Relaxed structures: HfN

Hydrostatic pressure was applied to HfN. The atoms and the lattice relaxed at each pressure.

HfN (Fm-3m), relaxed in TPSS (VASP):
{"group": "Fm-3m", "cell": {"a": 4.526}, "sites": [["Hf", "4a", 0, 0, 0], ["N", "4b", 0, 0, 0.5]]}

HfN (Fm-3m), at 1.5 GPa, relaxed in PBE (Quantum ESPRESSO):
{"group": "Fm-3m", "cell": {"a": 4.535}, "sites": [["Hf", "4a", 0, 0, 0], ["N", "4b", 0, 0, 0.5]]}

HfN (Fm-3m), at 1.5 GPa, relaxed in LDA (VASP):
{"group": "Fm-3m", "cell": {"a": 4.457}, "sites": [["Hf", "4a", 0, 0, 0], ["N", "4b", 0, 0, 0.5]]}

HfN (Fm-3m), at 3 GPa, relaxed in PBE (Quantum ESPRESSO):
{"group": "Fm-3m", "cell": {"a": 4.527}, "sites": [["Hf", "4a", 0, 0, 0], ["N", "4b", 0, 0, 0.5]]}

HfN (Fm-3m), at 3 GPa, relaxed in LDA (VASP):
{"group": "Fm-3m", "cell": {"a": 4.45}, "sites": [["Hf", "4a", 0, 0, 0], ["N", "4b", 0, 0, 0.5]]}

HfN (Fm-3m), at 4.5 GPa, relaxed in PBE (Quantum ESPRESSO):
{"group": "Fm-3m", "cell": {"a": 4.519}, "sites": [["Hf", "4a", 0, 0, 0], ["N", "4b", 0, 0, 0.5]]}

HfN (Fm-3m), at 4.5 GPa, relaxed in LDA (VASP):
{"group": "Fm-3m", "cell": {"a": 4.443}, "sites": [["Hf", "4a", 0, 0, 0], ["N", "4b", 0, 0, 0.5]]}

HfN (Fm-3m), at 4.5 GPa, relaxed in TPSS (VASP):
{"group": "Fm-3m", "cell": {"a": 4.503}, "sites": [["Hf", "4a", 0, 0, 0], ["N", "4b", 0, 0, 0.5]]}
